Relaxed structures: Ge2RhVTe6

Sheets with different numbers of (0001) layers were taken from layered Ge2RhVTe6, stacked as in the bulk. Each sheet stands free in vacuum, and its atoms and in-plane lattice relaxed.

A sheet of Ge2RhVTe6 (R3), 1 layer, spin-polarized, relaxed in PBE+D3(BJ) (VASP):
10
Lattice="6.7645 0 0 -3.3823 5.8583 0 0 0 16.3173" pbc="T T F"
Te -1.235 2.244 6.438
Te 2.056 3.667 6.438
Te -0.821 5.805 6.438
Ge 0 0 6.96
V 3.382 1.953 8.164
Rh 0 3.906 8.164
Ge 0 0 9.368
Te 1.235 2.244 9.891
Te -2.056 3.667 9.891
Te 0.821 5.805 9.891

A sheet of Ge2RhVTe6 (R3), 2 layers, spin-polarized, relaxed in PBE+D3(BJ) (VASP):
20
Lattice="6.8025 0 0 -3.4013 5.8912 0 0 0 22.6376" pbc="T T F"
Te -1.238 2.257 6.359
Te 2.066 3.69 6.359
Te -0.828 5.835 6.359
Ge 0 0 6.848
V 3.401 1.964 8.079
Rh 0 3.927 8.083
Ge 0 0 9.256
Te 1.248 2.235 9.762
Te -2.09 3.693 9.762
Te 0.841 5.855 9.762
Te -0.857 1.903 12.879
Te 2.182 4.197 12.879
Te -1.325 5.682 12.879
Ge 3.401 1.964 13.425
V 0 3.927 14.528
Rh 0 0 14.585
Ge 3.401 1.964 15.832
Te 0.815 1.929 16.283
Te -2.138 4.221 16.283
Te 1.323 5.633 16.283
